Relaxed structures: Hg2InAlCl4

One point defect at a time was put into Hg2InAlCl4: Cl vacancy (site 3 of 3); In vacancy. The perfect cell has 32 atoms. Its lattice was held, and the atoms relaxed.

Hg2InAlCl4 (Cm), relaxed in r2SCAN:
{"group": "Cm", "cell": {"a": 6.151, "b": 13.092, "c": 6.351, "beta": 97.71}, "sites": [["Al", "2a", 0.3061, 0, 0.6423], ["Cl", "2a", 0.1537, 0.5, 0.6266], ["Cl", "2a", 0.2705, 0, 0.9777], ["Cl", "4b", 0.1589, 0.1342, 0.4936], ["Hg", "4b", 0.2605, 0.2771, 0.993], ["In", "2a", 0.311, 0.5, 0.1613]]}

A neutral Cl vacancy (site 3 of 3) in Hg2InAlCl4 (Cm), 32-atom cell, relaxed in r2SCAN:
31
Lattice="3.7955 7.1388 5.7019 -3.959 -5.4113 7.2748 12.2998 0.1166 0.1395" pbc="T T T"
Hg 6.682 0.302 0.285
Hg 0.198 0.159 0.744
Hg 3.356 0.121 1.24
Hg 9.432 0.288 1.407
Cl 10.989 4.406 3.882
Al 13.134 4.694 3.87
In 3.36 1.443 4.18
In 9.375 1.639 4.23
Cl 0.381 0.349 4.288
Cl 6.428 0.489 4.346
Al -0.257 -1.712 4.554
Cl 3.753 -1.699 4.603
Al 5.894 -1.602 4.617
Cl 9.884 -1.563 4.662
Cl 7.708 3.905 5.666
Cl 13.941 4.055 5.743
Cl 0.394 -2.47 6.438
Cl 6.683 -2.29 6.486
Hg 9.358 1.073 7.308
Hg 3.279 0.936 7.363
Hg 0.11 1.092 7.752
Hg 6.581 1.371 8.318
Cl 4.234 4.204 8.654
Cl 10.523 4.386 8.716
Cl 3.792 -1.966 9.485
Cl 10.026 -1.821 9.526
In 12.356 2.629 10.74
In 5.09 1.543 10.793
Cl 9.523 1.4 10.868
Al 3.2 -0.556 11.049
Cl 1.025 -0.517 11.016

A neutral Cl vacancy (site 3 of 3) in Hg2InAlCl4 (Cm), 32-atom cell, relaxed in PBEsol:
31
Lattice="3.7443 7.0637 5.5673 -3.9042 -5.374 7.1265 12.0317 0.1761 0.1282" pbc="T T T"
Hg 6.526 0.297 0.388
Hg 0.262 0.168 0.739
Hg 3.326 0.128 1.121
Hg 9.302 0.332 1.344
Cl 10.711 4.405 3.784
Al 12.859 4.695 3.772
In 3.234 1.383 4.092
In 9.129 1.69 4.125
Cl 0.313 0.371 4.19
Cl 6.25 0.539 4.242
Al -0.286 -1.706 4.459
Cl 3.597 -1.666 4.502
Al 5.742 -1.563 4.516
Cl 9.589 -1.523 4.559
Cl 7.563 3.904 5.557
Cl 13.662 4.051 5.648
Cl 0.393 -2.46 6.337
Cl 6.53 -2.246 6.387
Hg 9.229 1.107 7.169
Hg 3.248 0.949 7.29
Hg 0.176 1.077 7.572
Hg 6.43 1.315 8.031
Cl 4.181 4.141 8.427
Cl 10.318 4.354 8.476
Cl 3.702 -1.926 9.253
Cl 9.801 -1.789 9.278
In 5.034 1.622 10.543
In 12.106 2.613 10.5
Cl 9.301 1.442 10.621
Cl 0.924 -0.53 10.778
Al 3.112 -0.47 10.798

A neutral In vacancy in Hg2InAlCl4 (Cm), 32-atom cell, relaxed in r2SCAN:
31
Lattice="3.7955 7.1388 5.7019 -3.959 -5.4113 7.2748 12.2998 0.1166 0.1395" pbc="T T T"
Hg 0.468 0.227 0.743
Hg 6.542 0.251 0.778
Hg 3.486 0.206 1.301
Hg 9.654 0.281 1.348
Cl 4.575 4.51 3.787
Al 6.711 4.587 3.804
Cl 10.736 4.527 3.862
Al 12.898 4.634 3.875
In 9.353 1.542 4.242
Cl 0.234 0.441 4.274
Cl 6.378 0.459 4.349
Al -0.214 -1.649 4.547
Cl 3.786 -1.854 4.624
Al 5.925 -1.641 4.623
Cl 9.937 -1.733 4.686
Cl 7.508 3.902 5.671
Cl 13.636 4.06 5.784
Cl 0.569 -2.341 6.418
Cl 6.724 -2.3 6.5
Hg 3.41 1.002 7.284
Hg 9.578 1.083 7.372
Hg 0.379 1.158 7.742
Hg 6.453 1.193 7.853
Cl 4.409 4.335 8.643
Cl 10.564 4.373 8.706
Cl 3.593 -1.972 9.476
Cl 9.722 -1.828 9.477
In 6.275 2.468 10.685
Cl 3.272 1.277 10.805
In 12.404 2.327 10.781
Cl 9.397 1.359 10.872

A neutral In vacancy in Hg2InAlCl4 (Cm), 32-atom cell, relaxed in PBEsol:
31
Lattice="3.7443 7.0637 5.5673 -3.9042 -5.374 7.1265 12.0317 0.1761 0.1282" pbc="T T T"
Hg 0.459 0.216 0.754
Hg 6.424 0.263 0.786
Hg 3.427 0.182 1.222
Hg 9.456 0.309 1.294
Cl 4.442 4.512 3.691
Al 6.579 4.568 3.71
Cl 10.478 4.532 3.764
Al 12.641 4.642 3.777
In 9.157 1.558 4.143
Cl 0.236 0.455 4.178
Cl 6.225 0.511 4.246
Cl 3.635 -1.812 4.522
Al -0.224 -1.636 4.45
Al 5.774 -1.593 4.52
Cl 9.654 -1.643 4.576
Cl 7.371 3.876 5.579
Cl 13.375 4.077 5.692
Cl 0.547 -2.336 6.326
Cl 6.576 -2.253 6.399
Hg 3.352 0.975 7.18
Hg 9.381 1.099 7.227
Hg 0.373 1.121 7.549
Hg 6.338 1.178 7.654
Cl 4.335 4.265 8.41
Cl 10.364 4.345 8.467
Cl 3.511 -1.96 9.234
Cl 9.516 -1.775 9.221
In 6.145 2.438 10.449
In 12.135 2.392 10.53
Cl 3.205 1.298 10.563
Cl 9.19 1.41 10.624
